Sc4SnAsTe2 (P2/m)

Sc4SnAsTe2 was modelled from Sc4GeAsTe2 (P2/m) by replacing Ge by Sn.

How was it computed?
The geometry is from r2SCAN (500 eV cutoff) under symmetry constraints. Values from the hybrid HSE06 and PBEsol follow a separate relaxation.

Computing times, on virtual CPUs of a shared AMD EPYC server
Method | k-points | One run
r2SCAN | 6×9×5 | 82 s on 1 CPU
PBEsol | 6×9×5 | 55 s on 1 CPU
r2SCAN+rVV10 | 6×9×5 | 72 s on 1 CPU
HSE06 | 5×7×4 | 49 s on 4 CPUs
One run is the wall time to compute the 8-atom cell from scratch, at fixed geometry with those k-points, plus any analysis of its bands, orbitals and charges, which differs between methods.

HSE06 tends to make a metal's bands too wide and its moments too large, so a GGA is often nearer to measurement. The density of states is a broadened average over interpolated bands, and can be 20% or more from the value at the Fermi level itself.

Where are the atoms?
data_Sc4SnAsTe2
_symmetry_space_group_name_H-M 'P2/m'
_symmetry_Int_Tables_number 10
_cell_length_a 7.095
_cell_length_b 4.072
_cell_length_c 7.135
_cell_angle_alpha 90
_cell_angle_beta 109.12
_cell_angle_gamma 90
loop_
_atom_site_label
_atom_site_fract_x
_atom_site_fract_y
_atom_site_fract_z
Sc1 0.732 0 0.2211
Sc2 0.2523 0.5 0.2297
Sn1 0 0 0
As1 0.5 0.5 0
Te1 0 0.5 0.5
Te2 0.5 0 0.5

What is known of its stability?
At 0 K, PBEsol finds no imaginary vibration at the zone centre.

What does the calculation predict?
Formation energy (eV/atom): r2SCAN gives −1.271, HSE06 gives −1.254, PBEsol gives −1.133
Volume per atom (Å³): r2SCAN gives 24.35, HSE06 gives 24.12, PBEsol gives 23.36
Bulk modulus (GPa): r2SCAN gives 70, HSE06 gives 72, PBEsol gives 72
Density of states at E_F (states/eV per atom): r2SCAN gives 0.35, HSE06 gives 0.30, PBEsol gives 0.38
Shear modulus (GPa): r2SCAN gives 44, HSE06 gives 45, PBEsol gives 42
Debye temperature from elasticity (K): r2SCAN gives 326, HSE06 gives 328, PBEsol gives 316

It has no band gap in r2SCAN, and the states at the Fermi level are mainly Sc d. It has none in HSE06 either.